Relaxed structures: TeSe5

The Se and Te atoms of TeSe5 were arranged in different patterns on the sites that they share. All patterns used one cell of 12 atoms, and the atoms and the lattice relaxed.

TeSe5 (C2), C2 order with 33% unlike pairs, relaxed in PBE+D3(BJ) (VASP):
{"group": "C2", "cell": {"a": 14.187, "b": 8.201, "c": 5.287, "beta": 90.13}, "sites": [["Se", "2a", 0, 0.3802, 0], ["Se", "2a", 0, 0.8851, 0], ["Se", "4c", 0.0607, 0.0699, 0.3327], ["Se", "4c", 0.0612, 0.5621, 0.3334], ["Se", "4c", 0.1845, 0.307, 0.6818], ["Se", "4c", 0.2479, 0.1156, 0.9958], ["Te", "4c", 0.1806, 0.8127, 0.6573]]}

TeSe5 (P2), relaxed in PBE+D3(BJ) (VASP):
{"group": "P2", "cell": {"a": 5.285, "b": 4.082, "c": 7.097, "beta": 90.47}, "sites": [["Se", "1b", 0, 0.7594, 0.5], ["Se", "2e", 0.3277, 0.1277, 0.3783], ["Se", "2e", 0.3433, 0.6132, 0.8708], ["Te", "1a", 0, 0.1979, 0]]}

TeSe5 (P1), relaxed in PBE+D3(BJ) (VASP):
12
Lattice="4.0576 -7.127 -0.0304 8.1494 -0.034 0.0086 0.0051 0.0248 5.2793" pbc="T T T"
Te 5.202 -7.053 -0.008
Te 3.174 -3.49 0.007
Se 7.714 -6.223 1.697
Se 5.685 -2.659 1.712
Se 3.513 -6.11 1.801
Se 1.484 -2.547 1.816
Se 5.686 -4.411 3.49
Se 9.606 -4.375 3.507
Se 3.657 -0.847 3.505
Se 7.578 -0.812 3.523
Se 9.205 -7.074 5.232
Se 7.176 -3.51 5.248

TeSe5 (C2), C2 order with 17% unlike pairs, relaxed in PBE+D3(BJ) (VASP):
{"group": "C2", "cell": {"a": 14.191, "b": 8.229, "c": 5.263, "beta": 90.35}, "sites": [["Se", "2b", 0, 0.3717, 0.5], ["Se", "2b", 0, 0.8766, 0.5], ["Se", "4c", 0.0609, 0.0603, 0.8391], ["Se", "4c", 0.1819, 0.3269, 0.1709], ["Se", "4c", 0.1954, 0.8258, 0.1628], ["Se", "4c", 0.2411, 0.1429, 0.5112], ["Te", "4c", 0.0749, 0.5786, 0.825]]}
